Crystal record: Nb3FeAl2C (Fd-3m)

The starting structure is that of Ti3NiAl2C (Fd-3m), with Ni replaced by Fe, and Ti replaced by Nb.

VASP relaxed the atoms and the lattice in PBE, with PBE PAW potentials (C, Al, Fe_pv, Nb_pv), a 520 eV cutoff, Gaussian smearing of 0.1 eV and 4×4×4 k-points along the computed cell's own vectors. The spins are collinear and spin–orbit coupling is left out, so no moment has an orbital part. An atom's moment is the part within a sphere round it, so the atoms' moments needn't add up to the cell's. In a test, a search of spin orders like the one below ended with antiparallel spins for three in four known antiferromagnets, and with parallel ones for seven in eight ferromagnets.

Computing times, on virtual CPUs of a shared server
Method | k-points | Work | Runs | Total CPU time
PBE (VASP) | 4×4×4 | 1 cell of 28 atoms, relaxed | 4 | 4.4 h
A total includes any relaxation, mostly from another method's geometry, and further runs for band edges, spin states, other properties or references, whose cells and meshes can differ.

The PBE formation energy is against the pure elements, each relaxed by the same method, and has no fitted corrections. In a test on known compounds, such values lay typically 0.05 eV per atom from measured enthalpies, and over 0.18 in one case of ten. It doesn't show whether the crystal is stable against other compounds.

The crystal is cubic, Fd-3m (No. 227, origin choice 1), with a = 11.650 Å. These and the sites are of the conventional cell, and the computed one has 28 atoms.

Element | Site | Position | Spin moment in PBE (μB)
C | 16d | 0.1250, 0.1250, 0.6250 | 0.00
Al | 32e | 0.1679, 0.1679, 0.3321 | 0.00
Fe | 16c | 0.1250, 0.1250, 0.1250 | 0.00
Nb | 48f | 0, 0, 0.3060 | 0.00

Property | Method and value
Net spin moment of the 28-atom cell | PBE gives 0.00 μB
Formation energy | PBE gives −0.503 eV/atom
Volume | PBE gives 14.12 Å³ per atom

In PBE the state given has no atom with a moment of 0.1 μB or more, and no gap or one of under 0.1 eV. Its spins started with sizes of 3 μB on Fe. The crystal was first relaxed from a start with parallel spins, and two other patterns of signs were then tried at that geometry. The first state is the one given. The nearest other had antiparallel spins that cancel, and lay within 1 meV per atom of Fe of it, above or below. So small a difference leaves the true order open. The relaxation kept the symmetry of the atoms and their starting spins. Any distortions of under 0.02 Å were then averaged out.